Relaxed structures: CaYb

A uniaxial stress strained CaYb along [100]. Positive strain is tensile. Indices refer to the conventional cell of the ordered crystal (Pmmn). On the cubic axes of the simpler crystal in which Ca and Yb aren't told apart, [100] is of the type <110>. The atoms and the rest of the lattice relaxed, so that the only stress is the imposed one.

CaYb (Pmmn), -0.75% uniaxial strain along [100], relaxed in PBEsol (VASP):
{"group": "Pmmn", "origin": 2, "cell": {"a": 3.765, "b": 5.438, "c": 15.164}, "sites": [["Ca", "2a", 0.25, 0.25, 0.3109], ["Ca", "2a", 0.25, 0.25, 0.563], ["Yb", "2a", 0.25, 0.25, 0.0619], ["Yb", "2a", 0.25, 0.25, 0.8146]]}

CaYb (Pmmn), -1.5% uniaxial strain along [100], relaxed in PBEsol (VASP):
{"group": "Pmmn", "origin": 2, "cell": {"a": 3.736, "b": 5.469, "c": 15.138}, "sites": [["Ca", "2a", 0.25, 0.25, 0.3108], ["Ca", "2a", 0.25, 0.25, 0.5631], ["Yb", "2a", 0.25, 0.25, 0.0619], ["Yb", "2a", 0.25, 0.25, 0.8147]]}

CaYb (Pmmn), -2.25% uniaxial strain along [100], relaxed in PBEsol (VASP):
{"group": "Pmmn", "origin": 2, "cell": {"a": 3.708, "b": 5.496, "c": 15.113}, "sites": [["Ca", "2a", 0.25, 0.25, 0.3107], ["Ca", "2a", 0.25, 0.25, 0.5631], ["Yb", "2a", 0.25, 0.25, 0.0618], ["Yb", "2a", 0.25, 0.25, 0.8148]]}

CaYb (Pmmn), -2.25% uniaxial strain along [100], other dimensions held, relaxed in PBEsol (VASP):
{"group": "Pmmn", "origin": 2, "cell": {"a": 3.708, "b": 5.403, "c": 15.188}, "sites": [["Ca", "2a", 0.25, 0.25, 0.3105], ["Ca", "2a", 0.25, 0.25, 0.5631], ["Yb", "2a", 0.25, 0.25, 0.0617], ["Yb", "2a", 0.25, 0.25, 0.8149]]}
